Relaxed structures: TiTa3C3

The amount of P in TiTa3C3 was varied, by putting it in place of one C atom (site 1 of 3) in cells of 49, 28 and 14 atoms. In each cell the atoms and the lattice relaxed.

TiTa3C3 (R3m), relaxed in r2SCAN:
{"group": "R3m", "cell": {"a": 3.108, "c": 30.194}, "sites": [["C", "3a", 0, 0, 0.0856], ["C", "3a", 0, 0, 0.5021], ["C", "3a", 0, 0, 0.9963], ["Ta", "3a", 0, 0, 0.2083], ["Ta", "3a", 0, 0, 0.3757], ["Ta", "3a", 0, 0, 0.6241], ["Ti", "3a", 0, 0, 0.7929]]}

P substituting for C (site 1 of 3) in TiTa3C3 (R3m), 4.76% P, relaxed in LDA:
{"group": "R3", "cell": {"a": 8.165, "c": 30.009}, "sites": [["C", "3a", 0, 0, 0.3432], ["C", "3a", 0, 0, 0.4317], ["C", "9b", 0.0456, 0.8108, 0.594], ["C", "9b", 0.0461, 0.8084, 0.0983], ["C", "9b", 0.0479, 0.8089, 0.0098], ["C", "9b", 0.1421, 0.4296, 0.9274], ["C", "9b", 0.143, 0.4291, 0.432], ["C", "9b", 0.1443, 0.4286, 0.3436], ["P", "3a", 0, 0, 0.9239], ["Ta", "3a", 0, 0, 0.0525], ["Ta", "3a", 0, 0, 0.2209], ["Ta", "3a", 0, 0, 0.8041], ["Ta", "9b", 0.0473, 0.8095, 0.7202], ["Ta", "9b", 0.0477, 0.8101, 0.4704], ["Ta", "9b", 0.052, 0.7886, 0.8836], ["Ta", "9b", 0.1414, 0.4284, 0.2209], ["Ta", "9b", 0.142, 0.4297, 0.8037], ["Ta", "9b", 0.1438, 0.4293, 0.0532], ["Ti", "3a", 0, 0, 0.6356], ["Ti", "9b", 0.0463, 0.8093, 0.3028], ["Ti", "9b", 0.1334, 0.4166, 0.6378]]}

P substituting for C (site 1 of 3) in TiTa3C3 (R3m), 4.76% P, relaxed in r2SCAN:
{"group": "R3", "cell": {"a": 8.256, "c": 30.449}, "sites": [["C", "3a", 0, 0, 0.2822], ["C", "3a", 0, 0, 0.3709], ["C", "9b", 0.0454, 0.2369, 0.4538], ["C", "9b", 0.0472, 0.2377, 0.9487], ["C", "9b", 0.0489, 0.2382, 0.0372], ["C", "9b", 0.1416, 0.7128, 0.2823], ["C", "9b", 0.1422, 0.7145, 0.371], ["C", "9b", 0.1447, 0.7127, 0.7872], ["P", "3a", 0, 0, 0.7905], ["Ta", "3a", 0, 0, 0.4937], ["Ta", "3a", 0, 0, 0.6617], ["Ta", "3a", 0, 0, 0.9106], ["Ta", "9b", 0.0458, 0.2371, 0.5773], ["Ta", "9b", 0.0474, 0.2387, 0.1603], ["Ta", "9b", 0.0478, 0.2371, 0.3276], ["Ta", "9b", 0.1227, 0.7189, 0.4976], ["Ta", "9b", 0.1427, 0.7137, 0.6607], ["Ta", "9b", 0.1434, 0.7143, 0.9105], ["Ti", "3a", 0, 0, 0.079], ["Ti", "9b", 0.0502, 0.2502, 0.7432], ["Ti", "9b", 0.1426, 0.7128, 0.0782]]}

P substituting for C (site 1 of 3) in TiTa3C3 (R3m), 8.33% P, relaxed in LDA:
{"group": "R3m", "cell": {"a": 6.197, "c": 30.138}, "sites": [["C", "3a", 0, 0, 0.416], ["C", "3a", 0, 0, 0.5031], ["C", "9b", 0.0012, 0.5006, 0.5032], ["C", "9b", 0.0014, 0.5007, 0.4149], ["C", "9b", 0.0037, 0.5018, 0.9987], ["P", "3a", 0, 0, 0.997], ["Ta", "3a", 0, 0, 0.1245], ["Ta", "3a", 0, 0, 0.2931], ["Ta", "3a", 0, 0, 0.8751], ["Ta", "9b", 0.0012, 0.5006, 0.8746], ["Ta", "9b", 0.0275, 0.5137, 0.2885], ["Ta", "9b", 0.1678, 0.3356, 0.4584], ["Ti", "3a", 0, 0, 0.7079], ["Ti", "9b", 0.1735, 0.347, 0.0428]]}

P substituting for C (site 1 of 3) in TiTa3C3 (R3m), 8.33% P, relaxed in r2SCAN:
{"group": "R3m", "cell": {"a": 6.268, "c": 30.58}, "sites": [["C", "3a", 0, 0, 0.4965], ["C", "3a", 0, 0, 0.5839], ["C", "9b", 0.1673, 0.3346, 0.8299], ["C", "9b", 0.1674, 0.3349, 0.9183], ["C", "9b", 0.1691, 0.3382, 0.3349], ["P", "3a", 0, 0, 0.0034], ["Ta", "3a", 0, 0, 0.1251], ["Ta", "3a", 0, 0, 0.707], ["Ta", "3a", 0, 0, 0.8754], ["Ta", "9b", 0.0022, 0.5011, 0.8748], ["Ta", "9b", 0.1673, 0.3346, 0.4587], ["Ta", "9b", 0.1806, 0.3612, 0.0451], ["Ti", "3a", 0, 0, 0.2918], ["Ti", "9b", 0.013, 0.5065, 0.2905]]}

P substituting for C (site 1 of 3) in TiTa3C3 (R3m), 16.7% P, relaxed in LDA:
14
Lattice="3.0987 0 0 -1.5494 -2.6836 0 1.5494 0.8945 -20.5568" pbc="T T T"
Ta 3.099 0 -19.527
Ta 1.549 -0.895 -17.148
P 3.099 0 -15.454
Ti 0 -1.789 -13.73
C 1.549 -0.895 -12.652
Ta 3.099 0 -11.332
C 1.549 -0.895 -9.986
Ta 0 -1.789 -8.831
Ta 3.099 0 -6.372
C 0 -1.789 -5.217
Ti 1.549 -0.895 -3.95
C 3.099 0 -2.767
Ta 0 -1.789 -1.49
C 3.099 0 -0.126

P substituting for C (site 1 of 3) in TiTa3C3 (R3m), 16.7% P, relaxed in r2SCAN:
14
Lattice="3.1351 0 0 -1.5676 -2.7151 0 1.5676 0.905 -20.8448" pbc="T T T"
Ta 3.135 0 -19.796
Ta 1.568 -0.905 -17.38
P 3.135 0 -15.679
Ti 0 -1.81 -13.925
C 1.568 -0.905 -12.837
Ta 3.135 0 -11.495
C 1.568 -0.905 -10.122
Ta 0 -1.81 -8.958
Ta 3.135 0 -6.477
C 0 -1.81 -5.297
Ti 1.568 -0.905 -4.008
C 3.135 0 -2.797
Ta 0 -1.81 -1.5
C 3.135 0 -0.113
